Relaxed structures: BaMnCoAs2

Films of BaMnCoAs2 with (100) faces were cut to different thicknesses. Each has the bulk's composition, and bare surfaces. The in-plane lattice was held at the bulk's, and all atoms relaxed.

The (100) surface of BaMnCoAs2 (I-4m2), 4.0 Å film, spin-polarized, relaxed in PBE (VASP):
10
Lattice="3.9818 0 0 0 13.1454 0 0 0 14.9909" pbc="T T F"
As 1.991 2.033 5.198
Mn 0 3.305 5.618
Co 1.991 3.424 7.096
As 1.991 10.707 7.057
Ba 0 0.25 7.19
Ba 1.991 6.822 7.801
As 0 4.134 7.934
Co 0 9.997 7.895
Mn 1.991 9.878 9.373
As 0 8.605 9.793

The (100) surface of BaMnCoAs2 (I-4m2), 6.0 Å film, spin-polarized, relaxed in PBE (VASP):
15
Lattice="3.9818 0 0 0 13.1454 0 0 0 16.9818" pbc="T T F"
Ba 1.991 7.005 6.201
As 1.991 10.58 6.19
Co 0 9.643 6.708
As 1.991 2.012 7.004
Mn 0 3.332 7.056
Co 1.991 3.937 8.491
As 0 5.362 8.491
As 0 8.272 8.491
Mn 1.991 9.706 8.491
Ba 0 12.744 8.491
Mn 0 3.332 9.926
As 1.991 2.012 9.978
Co 0 9.643 10.274
Ba 1.991 7.005 10.781
As 1.991 10.58 10.792

The (100) surface of BaMnCoAs2 (I-4m2), 8.0 Å film, spin-polarized, relaxed in PBE (VASP) (doubtful):
20
Lattice="3.9818 0 0 0 13.1454 0 0 0 18.9727" pbc="T T F"
As 1.991 2.128 6.214
Mn 0 3.352 6.54
As 1.991 10.452 6.561
Ba 1.991 7.097 6.706
Co 0 9.555 7.224
Ba 0 12.952 7.772
Co 1.991 3.586 8.166
As 0 4.944 8.365
Mn 1.991 9.805 8.935
As 0 8.43 9.224
As 1.991 1.857 9.748
Mn 0 3.232 10.038
As 1.991 11.516 10.608
Co 0 10.158 10.807
Ba 1.991 6.379 11.201
Co 1.991 2.983 11.749
Ba 0 0.524 12.267
As 0 3.879 12.412
Mn 1.991 9.924 12.433
As 0 8.701 12.759
